Relaxed structures: AgGaOTe

Hydrostatic pressure was applied to AgGaOTe. The atoms and the lattice relaxed at each pressure.

AgGaOTe (R3m), at 2 GPa, relaxed in LDA:
{"group": "R3m", "cell": {"a": 3.083, "c": 24.967}, "sites": [["Ag", "3a", 0, 0, 0.4895], ["Ga", "3a", 0, 0, 0.0276], ["O", "3a", 0, 0, 0.7218], ["Te", "3a", 0, 0, 0.2611]]}

AgGaOTe (R3m), at 4 GPa, relaxed in LDA:
{"group": "R3m", "cell": {"a": 3.069, "c": 24.465}, "sites": [["Ag", "3a", 0, 0, 0.5117], ["Ga", "3a", 0, 0, 0.972], ["O", "3a", 0, 0, 0.2764], ["Te", "3a", 0, 0, 0.7398]]}

AgGaOTe (R3m), at 8 GPa, relaxed in LDA (doubtful):
{"group": "R3m", "cell": {"a": 3.046, "c": 23.725}, "sites": [["Ag", "3a", 0, 0, 0.4868], ["Ga", "3a", 0, 0, 0.0281], ["O", "3a", 0, 0, 0.7263], ["Te", "3a", 0, 0, 0.2588]]}
